Relaxed structures: Ga2PN

In Ga2PN, a fraction x of the Ga atoms was replaced by Al. Every composition used one cell of 8 atoms with 4 of these sites, and the atoms and the lattice relaxed.

Ga2PN (P4/mmm), relaxed in optB88-vdW (VASP):
{"group": "P4/mmm", "cell": {"a": 3.402, "c": 4.788}, "sites": [["Ga", "1a", 0, 0, 0], ["Ga", "1d", 0.5, 0.5, 0.5], ["N", "1c", 0.5, 0.5, 0], ["P", "1b", 0, 0, 0.5]]}

Ga2PN (P4/mmm), relaxed in r2SCAN+rVV10 (VASP):
{"group": "P4/mmm", "cell": {"a": 3.344, "c": 4.727}, "sites": [["Ga", "1a", 0, 0, 0], ["Ga", "1d", 0.5, 0.5, 0.5], ["N", "1c", 0.5, 0.5, 0], ["P", "1b", 0, 0, 0.5]]}

Ga2PN (P4/mmm), relaxed in HSE06 (our DFT code):
{"group": "P4/mmm", "cell": {"a": 3.354, "c": 4.713}, "sites": [["Ga", "1a", 0, 0, 0], ["Ga", "1d", 0.5, 0.5, 0.5], ["N", "1c", 0.5, 0.5, 0], ["P", "1b", 0, 0, 0.5]]}

AlGa3P2N2 (I4/mmm), unstable to distortion according to a learned potential, relaxed in PBEsol (our DFT code):
{"group": "I4/mmm", "cell": {"a": 4.664, "c": 9.578}, "sites": [["Al", "2a", 0, 0, 0], ["Ga", "2b", 0, 0, 0.5], ["Ga", "4d", 0, 0.5, 0.25], ["N", "4c", 0, 0.5, 0], ["P", "4e", 0, 0, 0.2491]]}

AlGa3P2N2 (I4/mmm), unstable to distortion according to a learned potential, relaxed in GAM (VASP):
{"group": "I4/mmm", "cell": {"a": 4.709, "c": 9.649}, "sites": [["Al", "2a", 0, 0, 0], ["Ga", "2b", 0, 0, 0.5], ["Ga", "4d", 0, 0.5, 0.25], ["N", "4c", 0, 0.5, 0], ["P", "4e", 0, 0, 0.2462]]}

AlGa3P2N2 (I4/mmm), unstable to distortion according to a learned potential, relaxed in HSE06 (our DFT code):
{"group": "I4/mmm", "cell": {"a": 4.678, "c": 9.513}, "sites": [["Al", "2a", 0, 0, 0], ["Ga", "2b", 0, 0, 0.5], ["Ga", "4d", 0, 0.5, 0.25], ["N", "4c", 0, 0.5, 0], ["P", "4e", 0, 0, 0.2488]]}

AlGaPN (I-4m2), unstable to distortion according to a learned potential, relaxed in PBEsol (our DFT code):
{"group": "I-4m2", "cell": {"a": 4.692, "c": 9.366}, "sites": [["Al", "2a", 0, 0, 0], ["Al", "2d", 0, 0.5, 0.75], ["Ga", "2b", 0, 0, 0.5], ["Ga", "2c", 0, 0.5, 0.25], ["N", "4f", 0, 0.5, 0.514], ["P", "4e", 0, 0, 0.2497]]}

AlGaPN (I-4m2), unstable to distortion according to a learned potential, relaxed in optB88-vdW (VASP):
{"group": "I-4m2", "cell": {"a": 4.746, "c": 9.466}, "sites": [["Al", "2a", 0, 0, 0], ["Al", "2d", 0, 0.5, 0.75], ["Ga", "2b", 0, 0, 0.5], ["Ga", "2c", 0, 0.5, 0.25], ["N", "4f", 0, 0.5, 0.5168], ["P", "4e", 0, 0, 0.2483]]}

AlGaPN (I-4m2), unstable to distortion according to a learned potential, relaxed in GAM (VASP):
{"group": "I-4m2", "cell": {"a": 4.704, "c": 9.416}, "sites": [["Al", "2b", 0, 0, 0.5], ["Al", "2c", 0, 0.5, 0.25], ["Ga", "2a", 0, 0, 0], ["Ga", "2d", 0, 0.5, 0.75], ["N", "4f", 0, 0.5, 0.0163], ["P", "4e", 0, 0, 0.2525]]}

AlGaPN (I-4m2), unstable to distortion according to a learned potential, relaxed in r2SCAN+rVV10 (VASP):
{"group": "I-4m2", "cell": {"a": 4.687, "c": 9.353}, "sites": [["Al", "2a", 0, 0, 0], ["Al", "2d", 0, 0.5, 0.75], ["Ga", "2b", 0, 0, 0.5], ["Ga", "2c", 0, 0.5, 0.25], ["N", "4f", 0, 0.5, 0.5133], ["P", "4e", 0, 0, 0.2491]]}

AlGaPN (I-4m2), unstable to distortion according to a learned potential, relaxed in HSE06 (our DFT code):
{"group": "I-4m2", "cell": {"a": 4.683, "c": 9.365}, "sites": [["Al", "2a", 0, 0, 0], ["Al", "2d", 0, 0.5, 0.75], ["Ga", "2b", 0, 0, 0.5], ["Ga", "2c", 0, 0.5, 0.25], ["N", "4f", 0, 0.5, 0.5134], ["P", "4e", 0, 0, 0.2491]]}

AlGaPN (I-4m2), unstable to distortion according to a learned potential, relaxed in LDA (CP2K):
{"group": "I-4m2", "cell": {"a": 4.661, "c": 9.313}, "sites": [["Al", "2b", 0, 0, 0.5], ["Al", "2c", 0, 0.5, 0.25], ["Ga", "2a", 0, 0, 0], ["Ga", "2d", 0, 0.5, 0.75], ["N", "4f", 0, 0.5, 0.014], ["P", "4e", 0, 0, 0.2508]]}

Al3GaP2N2 (I4/mmm), unstable to distortion according to a learned potential, relaxed in PBEsol (our DFT code):
{"group": "I4/mmm", "cell": {"a": 4.638, "c": 9.416}, "sites": [["Al", "2b", 0, 0, 0.5], ["Al", "4d", 0, 0.5, 0.25], ["Ga", "2a", 0, 0, 0], ["N", "4e", 0, 0, 0.262], ["P", "4c", 0, 0.5, 0]]}

Al3GaP2N2 (I4/mmm), unstable to distortion according to a learned potential, relaxed in GAM (VASP):
{"group": "I4/mmm", "cell": {"a": 4.627, "c": 9.389}, "sites": [["Al", "2b", 0, 0, 0.5], ["Al", "4d", 0, 0.5, 0.25], ["Ga", "2a", 0, 0, 0], ["N", "4e", 0, 0, 0.2623], ["P", "4c", 0, 0.5, 0]]}

Al3GaP2N2 (I4/mmm), unstable to distortion according to a learned potential, relaxed in HSE06 (our DFT code):
{"group": "I4/mmm", "cell": {"a": 4.629, "c": 9.393}, "sites": [["Al", "2b", 0, 0, 0.5], ["Al", "4d", 0, 0.5, 0.25], ["Ga", "2a", 0, 0, 0], ["N", "4e", 0, 0, 0.2606], ["P", "4c", 0, 0.5, 0]]}

Al2PN (P4/mmm), relaxed in optB88-vdW (VASP):
{"group": "P4/mmm", "cell": {"a": 3.309, "c": 4.632}, "sites": [["Al", "1a", 0, 0, 0], ["Al", "1d", 0.5, 0.5, 0.5], ["N", "1c", 0.5, 0.5, 0], ["P", "1b", 0, 0, 0.5]]}

Al2PN (P4/mmm), relaxed in GAM (VASP):
{"group": "P4/mmm", "cell": {"a": 3.258, "c": 4.59}, "sites": [["Al", "1a", 0, 0, 0], ["Al", "1d", 0.5, 0.5, 0.5], ["N", "1c", 0.5, 0.5, 0], ["P", "1b", 0, 0, 0.5]]}

Al2PN (P4/mmm), relaxed in r2SCAN+rVV10 (VASP):
{"group": "P4/mmm", "cell": {"a": 3.277, "c": 4.591}, "sites": [["Al", "1a", 0, 0, 0], ["Al", "1d", 0.5, 0.5, 0.5], ["N", "1c", 0.5, 0.5, 0], ["P", "1b", 0, 0, 0.5]]}
